Sn3PtS6Se2 (P3m1)

The starting structure is that of SnS2 (P6_3mc), with 1/4 of the Sn replaced by Pt and 1/4 of the S replaced by Se in one ordered arrangement.

How was it computed?
We optimised the atoms and lattice with plane-wave r2SCAN+D3(BJ) in our DFT code, keeping the symmetry. For comparison we relaxed it with rVV10 (our DFT code) and the machine-learned potential PET-OMat-S+D3(BJ).

Computing times, on virtual CPUs of a shared AMD EPYC server
Method | k-points | One run
r2SCAN+D3(BJ) (our DFT code) | 8×8×1 | 53 s on 1 CPU
r2SCAN+D3(BJ) (VASP) | 8×8×1 | not given
rVV10 (our DFT code) | 8×8×1 | 37 s on 1 CPU
r2SCAN+rVV10 (VASP) | 8×8×1 | not given
DSH (VASP) | 4×4×1 | not given
HSE06+D3(BJ) (our DFT code) | 3×3×1 | 50 s on 1 CPU
PET-OMat-S+D3(BJ) | n/a | under 1 s on 1 CPU
One run is the wall time to compute the 12-atom cell from scratch, at fixed geometry with those k-points, plus any analysis of its bands, orbitals and charges, which differs between methods. One run of DSH (VASP) leaves out the run for its permittivity. Semilocal runs correct the energies, forces and stresses of HSE06+D3(BJ) (our DFT code) for a coarse k-mesh, and a single run's time leaves them out.

The formation energy's elemental references include the S8 molecule.

Where are the atoms?
The crystal is trigonal (P3m1). Its primitive cell in extended XYZ format, in Å:
12
Lattice="3.6688 0 0 -1.8344 -3.1773 0 0 0 -23.5096" pbc="T T T"
S 1.834 -1.059 -23.369
S 1.834 -1.059 -17.84
S 0 0 -2.794
S 0 -2.118 -8.727
S 1.834 -1.059 -11.646
S 1.834 -1.059 -5.709
Se 0 0 -14.757
Se 0 -2.118 -20.873
Sn 0 -2.118 -16.37
Sn 0 -2.118 -4.246
Sn 0 0 -10.18
Pt 0 0 -22.179

Pt has 3 S at 2.43 and 3 Se at 2.49 Å.

What does the calculation predict?
Property | Method and value
Formation energy (eV/atom) | r2SCAN+D3(BJ) gives −0.536, rVV10 gives −0.435, PET-OMat-S+D3(BJ) gives −0.481
Bulk modulus (GPa) | rVV10 gives 39, PET-OMat-S+D3(BJ) gives 40
Shear modulus (GPa) | rVV10 gives 21, PET-OMat-S+D3(BJ) gives 23

rMGGAC in the program VASP has no result, as it failed a test of convergence.

What is known of its stability?
At 0 K, rVV10 finds no imaginary vibration at the zone centre.